Orthorhombic C7Cl9N from first principles

This crystal was built from C7H9N (Fdd2) by replacing H by Cl.

Method
Structure relaxed by r2SCAN+D3(BJ) in our DFT code. Also run on that structure: the hybrid HSE06+D3(BJ) (our DFT code) and the hybrid M11 (VASP). Relaxed separately: rVV10 (our DFT code).

Computing times, on virtual CPUs of a shared AMD EPYC server
Method | k-points | One run
r2SCAN+D3(BJ) (our DFT code) | 3×3×3 | 1.8 min on 2 CPUs
rVV10 (our DFT code) | 3×3×3 | 1.8 min on 2 CPUs
r2SCAN+D4 (our DFT code) | 3×3×3 | 2.4 min on 8 CPUs
M11 (VASP) | 2×2×2 | not given
HSE06+D3(BJ) (our DFT code) | 2×2×2 | 2.5 min on 2 CPUs
One run is the wall time to compute the 34-atom cell from scratch, at fixed geometry with those k-points, plus any analysis of its bands, orbitals and charges, which differs between methods. Semilocal runs correct the energies, forces and stresses of HSE06+D3(BJ) (our DFT code) for a coarse k-mesh, and a single run's time leaves them out.

An atom moved by 1.2 Å as the cell relaxed, so its bonds may not be those that it was built with. The formation energy's elemental references include diamond-cubic C. M11 is a long-range-corrected hybrid meta-GGA of the Minnesota family, which was fitted to molecules and leaves out a solid's screening. M11 typically makes a semiconductor's gap 4.2 eV too wide. The HSE06+D3(BJ) k-mesh is coarse, which can put its gap about 0.05 eV off.

Structure
data_C7Cl9N
_symmetry_space_group_name_H-M 'Fdd2'
_symmetry_Int_Tables_number 43
_cell_length_a 17.118
_cell_length_b 18.151
_cell_length_c 9.037
_cell_angle_alpha 90
_cell_angle_beta 90
_cell_angle_gamma 90
loop_
_atom_site_label
_atom_site_fract_x
_atom_site_fract_y
_atom_site_fract_z
Cl1 0.1541 0.022 0.3013
Cl2 0 0 0.1326
Cl3 0.1312 0.2298 0.0862
Cl4 0.2993 0.0799 0.0864
Cl5 0.1969 0.0789 0.6342
C1 0.0676 0.0014 0.5532
C2 0.0704 0.0074 0.3985
C3 0 0 0.3209
C4 0.3586 0.0047 0.1482
N1 0 0 0.6238

Properties
Property | r2SCAN+D3(BJ) | HSE06+D3(BJ) | rVV10 | M11
Band gap (eV) | 3.76 | 4.57 | 3.27 | 9.32
Formation energy (eV/atom) | −0.128 | n/a | −0.145 | n/a
Volume per atom (Å³) | 20.65 | n/a | 19.74 | n/a

In r2SCAN+D3(BJ) the gap is direct; the valence edge is mainly Cl p and C p; the conduction edge is mainly C p and Cl p.